Trigonal LiAgB2Ge2 from first principles

This crystal was derived from LiAgB2C2 (P-3m1; itself made from LiBC by substitution) by replacing C by Ge.

We optimised the atoms and lattice with plane-wave PBE in VASP, keeping the symmetry. For comparison we relaxed it with the machine-learned potential PET-OMat-S.

Computing times, on virtual CPUs of a shared server
Method | k-points | One run
PBE (VASP) | 9×9×3 | 31 s on 1 CPU
r2SCAN (VASP) | 9×9×3 | 80 s on 1 CPU
PET-OMat-S | n/a | under 1 s on 1 CPU
One run is the wall time to compute the 6-atom cell from scratch, at fixed geometry with those k-points, plus any analysis of its bands, orbitals and charges, which differs between methods.

The cell's proportions changed by 23% as it relaxed. A machine-learned potential finds that this structure, once disturbed, distorts and gains at least 130 meV per atom.

The crystal is trigonal (P-3m1). Its primitive cell in POSCAR format:
LiAgB2Ge2
1.0
3.5313 0 0
-1.7657 3.0582 0
0 0 8.1819
Li B Ge Ag
1 2 2 1
Direct
0 0 0.5
0.3333 0.6667 0.2705
0.6667 0.3333 0.7295
0.3333 0.6667 0.7385
0.6667 0.3333 0.2615
0 0 0

Formation energy (eV/atom): PBE gives 0.283, PET-OMat-S gives 0.278
Volume per atom (Å³): PBE gives 14.73, PET-OMat-S gives 14.75

It has no band gap in PBE.

At 0 K, PET-OMat-S finds it unstable, with imaginary vibration at the zone centre (down to 51i cm⁻¹). In PBE it is unstable against its elements.